Computed properties of CaRuPb2O6 (P21/c)

This crystal was derived from SrRuPb2O6 (P21/c) by replacing Sr by Ca.

Method
We optimised the atoms and lattice with plane-wave r2SCAN in VASP, keeping the symmetry. For comparison we relaxed it with PBEsol (VASP) and the machine-learned potential SevenNet-l3i5.

Computing times, on virtual CPUs of a shared Intel Xeon server
Method | k-points | One run
r2SCAN (VASP) | 6×5×4 | not given
PBEsol (VASP) | 6×5×4 | not given
mBEEF (VASP) | 6×5×4 | not given
SevenNet-l3i5 | n/a | 1.6 s on 1 CPU
PBEsol+DMFT (w2dynamics) | 6×6×4 | 21 min on 8 CPUs
One run is the wall time to compute the 20-atom cell from scratch, at fixed geometry with those k-points, plus any analysis of its bands, orbitals and charges, which differs between methods. DMFT's k-points and times are for primitive cells, which can have fewer atoms, and one run covers its bands and all the iterations of its loop.

r2SCAN tends to overstate a metal's moments. r2SCAN often misses the gap of magnetic compounds like this one. The spins were started parallel, and another order may lie lower.

Structure
The crystal is monoclinic (P21/c). Its primitive cell in extended XYZ format, in Å:
20
Lattice="5.6751 0 -0.0186 0 5.9166 0 -5.5937 0 8.1876" pbc="T T T"
O -4.341 4.013 7.833
O 4.423 1.903 0.336
O 1.626 1.055 4.429
O -1.544 4.862 3.739
O -0.959 1.592 3.603
O 1.04 4.325 4.566
O 3.837 4.55 0.472
O -3.756 1.367 7.697
O -2.205 3.215 6.334
O 2.286 2.701 1.835
O -0.51 0.257 5.929
O 0.592 5.66 2.24
Ca -2.797 2.958 4.094
Ca 0 0 0
Ru 2.838 2.958 -0.009
Ru 0.041 0 4.084
Pb -0.038 3.22 1.99
Pb 0.119 2.697 6.179
Pb 2.916 0.262 2.086
Pb -2.835 5.655 6.083

Stability
At 0 K, SevenNet-l3i5 finds a vibration that is very soft or unstable.

Properties
Property | Method and value
Formation energy (eV/atom) | r2SCAN gives −1.642, SevenNet-l3i5 gives −1.415
Spin moment per atom (μB) | r2SCAN gives 0.20, PBEsol gives 0.15
Volume per atom (Å³) | r2SCAN gives 13.72, SevenNet-l3i5 gives 14.31
Bulk modulus (GPa) | SevenNet-l3i5 gives 103

It has no band gap in r2SCAN, and the states at the Fermi level are mainly O p and Ru d. Dynamical mean-field theory (PBEsol+DMFT in w2dynamics; U = 4.8 eV and J = 0.62 eV on Ru d; a static U of 8 eV on O p) describes the paramagnet at 600 K. Such results depend on U and J, and some true Mott insulators stay metals. The paramagnet is a bad metal, in which d electrons of Ru scatter too strongly to form quasiparticles, so it has no mass enhancement. It has unscreened d moments of up to 1.3 μB.